Computed properties of SrRh2P2 (P3221)

This crystal was built from SrIr2P2 (P3221) by replacing Ir by Rh.

The geometry is from r2SCAN (our DFT code, 500 eV cutoff) under symmetry constraints. Values from the hybrid HSE06 (our DFT code) and PBEsol (our DFT code) follow a separate relaxation.

Computing times, on virtual CPUs of a shared AMD EPYC server
Method | k-points | One run
r2SCAN (our DFT code) | 5×5×4 | 85 s on 1 CPU
r2SCAN (VASP) | 5×5×4 | not given
PBEsol (our DFT code) | 5×5×4 | 45 s on 1 CPU
HLE17 (VASP) | 5×5×4 | not given
r2SCAN+rVV10 (our DFT code) | 5×5×4 | 56 s on 1 CPU
PBE0-1/3 (VASP) | 3×3×2 | not given
HSE06 (our DFT code) | 3×3×3 | 66 s on 2 CPUs
PBEsol+DMFT (w2dynamics) | 6×6×6 | not given
One run is the wall time to compute the 15-atom cell from scratch, at fixed geometry with those k-points, plus any analysis of its bands, orbitals and charges, which differs between methods. Semilocal runs correct the energies, forces and stresses of HSE06 (our DFT code) for a coarse k-mesh, and a single run's time leaves them out. DMFT's k-points and times are for primitive cells, which can have fewer atoms, and one run covers its bands and all the iterations of its loop.

The formation energy's elemental references include orthorhombic P. The HSE06 k-mesh is coarse, which can put its gap about 0.1 eV off.

Property | r2SCAN | HSE06 | PBEsol
Band gap (eV) | 0.17 | 0.44 | 0.14
Formation energy (eV/atom) | −1.107 | −1.179 | −1.038
Volume per atom (Å³) | 18.47 | 18.17 | 18.04
Bulk modulus (GPa) | n/a | n/a | 128
Harmonic-mean electron mass (m_e) | n/a | 0.462 | n/a

PBE0-1/3 typically makes a semiconductor's gap 1.1 eV too wide. The hybrid PBE0-1/3 in the program VASP disagrees on the band gap, giving 1.27 eV. Dynamical mean-field theory (PBEsol+DMFT in w2dynamics; U = 4.5 eV and J = 0.67 eV on Rh d; a static U of 2 eV on P p) describes the paramagnet at 600 K. Such results depend on U and J, and some true Mott insulators stay metals. The paramagnet is a semimetal, or has a gap too narrow to survive at this temperature. It has no large unscreened d moment.

A sample of this composition has been made, with a cell that fits I4/mmm (Schmidt et al., 2025).

At 0 K, r2SCAN finds no imaginary vibration at the zone centre.

The crystal is trigonal (P3221). Its primitive cell in fractional coordinates:
a, b, c = 6.732, 6.732, 7.057 Å; α, β, γ = 90°, 90°, 120°
P 0.1195 0.7817 0.0415
P 0.2183 0.3377 0.7082
P 0.6623 0.8805 0.3749
P 0.7817 0.1195 0.9585
P 0.3377 0.2183 0.2918
P 0.8805 0.6623 0.6251
Sr 0.4005 0 0.6667
Sr 0 0.4005 0.3333
Sr 0.5995 0.5995 0
Rh 0.8722 0 0.6667
Rh 0 0.8722 0.3333
Rh 0.1278 0.1278 0
Rh 0.4838 0 0.1667
Rh 0 0.4838 0.8333
Rh 0.5162 0.5162 0.5